Relaxed structures: TiPt2S3Se3

One point defect at a time was put into TiPt2S3Se3: S vacancy (site 1 of 3); Se-on-Pt antisite (next to 3 S and 3 Se). The perfect cell has 27 atoms. Its lattice was held, and the atoms relaxed.

TiPt2S3Se3 (Cm), relaxed in r2SCAN+D3(BJ):
{"group": "Cm", "cell": {"a": 13.205, "b": 3.568, "c": 8.101, "beta": 104.94}, "sites": [["Pt", "2a", 0.0027, 0, 0.0084], ["Pt", "2a", 0.1698, 0.5, 0.3482], ["S", "2a", 0.1362, 0, 0.531], ["S", "2a", 0.184, 0, 0.1589], ["S", "2a", 0.4886, 0, 0.1986], ["Se", "2a", 0.0203, 0.5, 0.8056], ["Se", "2a", 0.311, 0.5, 0.8637], ["Se", "2a", 0.3691, 0.5, 0.4523], ["Ti", "2a", 0.3183, 0, 0.6334]]}

TiPt2S3Se3 (Cm), relaxed in rVV10:
{"group": "Cm", "cell": {"a": 13.162, "b": 3.637, "c": 8.163, "beta": 103.45}, "sites": [["Pt", "2a", 0.003, 0, 0.0078], ["Pt", "2a", 0.1703, 0.5, 0.349], ["S", "2a", 0.1341, 0, 0.5348], ["S", "2a", 0.1869, 0, 0.1574], ["S", "2a", 0.4869, 0, 0.1993], ["Se", "2a", 0.0211, 0.5, 0.8017], ["Se", "2a", 0.3085, 0.5, 0.8652], ["Se", "2a", 0.3724, 0.5, 0.4531], ["Ti", "2a", 0.3166, 0, 0.6317]]}

A neutral S vacancy (site 1 of 3) in TiPt2S3Se3 (Cm), 27-atom cell, relaxed in r2SCAN+D3(BJ):
26
Lattice="2.0233 0 -7.844 6.6023 -5.3522 -0.0551 -6.6023 -5.3522 0.0551" pbc="T T T"
Se 4.227 -7.116 -6.763
Se 4.227 -3.588 -6.763
Se -2.397 -5.352 -6.719
Se 1.356 -8.955 -6.351
Se 1.356 -1.75 -6.351
Se 1.363 -5.352 -6.302
Ti -2.937 -7.185 -4.91
Ti 3.688 -5.352 -4.885
Ti -2.937 -3.519 -4.91
S -0.71 -7.064 -4.251
S -0.71 -3.64 -4.251
S 5.883 -5.352 -4.165
Se 2.669 -7.115 -3.468
Se -3.949 -5.352 -3.502
Se 2.669 -3.589 -3.468
Pt -1.504 -8.901 -2.763
Pt -1.504 -1.804 -2.763
Pt -1.517 -5.352 -2.737
S 0.519 -8.942 -1.568
S 0.519 -1.763 -1.568
S 0.556 -5.352 -1.546
S -2.088 -7.149 -1.253
S -2.088 -3.556 -1.253
Pt 6.584 -5.352 -0.168
Pt -0.026 -7.144 -0.064
Pt -0.026 -3.56 -0.064

A neutral S vacancy (site 1 of 3) in TiPt2S3Se3 (Cm), 27-atom cell, relaxed in rVV10:
26
Lattice="1.925 0 -7.9332 6.5809 -5.4551 0.0215 -6.5809 -5.4551 -0.0215" pbc="T T T"
Se 4.163 -7.249 -6.819
Se -2.405 -5.455 -6.845
Se 4.163 -3.661 -6.819
Se 1.257 -9.126 -6.395
Se 1.257 -1.784 -6.395
Se 1.26 -5.455 -6.347
Ti -2.962 -7.322 -5.01
Ti -2.962 -3.588 -5.01
Ti 3.633 -5.455 -4.888
S -0.719 -7.188 -4.37
S -0.719 -3.722 -4.37
S 5.841 -5.455 -4.165
Se -4.02 -5.455 -3.611
Se 2.576 -7.255 -3.489
Se 2.576 -3.655 -3.489
Pt 5.039 -7.293 -2.795
Pt -1.549 -5.455 -2.806
Pt 5.039 -3.617 -2.795
S 0.511 -9.12 -1.587
S 0.556 -5.455 -1.569
S 0.511 -1.79 -1.587
S -2.135 -7.286 -1.289
S -2.135 -3.624 -1.289
Pt -0.039 -7.282 -0.061
Pt 6.562 -5.455 -0.081
Pt -0.039 -3.628 -0.061

A neutral Se-on-Pt antisite (next to 3 S and 3 Se) in TiPt2S3Se3 (Cm), 27-atom cell, relaxed in r2SCAN+D3(BJ):
27
Lattice="2.0233 0 -7.844 6.6023 -5.3522 -0.0551 -6.6023 -5.3522 0.0551" pbc="T T T"
Se 4.24 -7.132 -6.809
Se 4.24 -3.573 -6.809
Se -2.199 -5.352 -6.727
Se 1.277 -8.878 -6.265
Se 1.358 -5.352 -6.3
Se 1.277 -1.826 -6.265
Ti -2.938 -7.109 -5.002
Ti 3.689 -5.352 -4.981
Ti -2.938 -3.595 -5.002
S 5.886 -5.352 -4.191
S -0.755 -7.151 -4.133
S -0.755 -3.553 -4.133
Se 2.678 -7.143 -3.568
Se 2.678 -3.561 -3.568
Se -3.96 -5.352 -3.531
Pt 5.082 -7.13 -2.746
Pt -1.554 -5.352 -2.707
Pt 5.082 -3.574 -2.746
S 0.597 -8.834 -1.622
S 0.597 -1.87 -1.622
S 0.54 -5.352 -1.544
S 4.447 -5.352 -1.275
S -2.121 -7.137 -1.221
S -2.121 -3.568 -1.221
Pt -0.032 -7.133 -0.062
Pt -0.032 -3.572 -0.062
Se -6.586 -5.352 0.038

A neutral Se-on-Pt antisite (next to 3 S and 3 Se) in TiPt2S3Se3 (Cm), 27-atom cell, relaxed in rVV10:
27
Lattice="1.925 0 -7.9332 6.5809 -5.4551 0.0215 -6.5809 -5.4551 -0.0215" pbc="T T T"
Se -4.63 -5.455 -7.953
Se 4.179 -7.27 -6.868
Se -2.223 -5.455 -6.862
Se 4.179 -3.64 -6.868
Se 1.185 -9.035 -6.299
Se 1.256 -5.455 -6.348
Se 1.185 -1.875 -6.299
Ti -2.958 -7.255 -5.077
Ti -2.958 -3.655 -5.077
Ti 3.635 -5.455 -5.003
S -0.756 -7.285 -4.232
S 5.849 -5.455 -4.215
S -0.756 -3.625 -4.232
Se 2.581 -7.278 -3.596
Se -4.033 -5.455 -3.637
Se 2.581 -3.632 -3.596
Pt -1.59 -5.455 -2.773
Pt 5.024 -7.267 -2.738
Pt 5.024 -3.643 -2.738
S 0.597 -9.001 -1.645
S 0.542 -5.455 -1.572
S 0.597 -1.909 -1.645
S -2.172 -7.274 -1.255
S 4.358 -5.455 -1.251
S -2.172 -3.636 -1.255
Pt -0.04 -7.267 -0.061
Pt -0.04 -3.643 -0.061
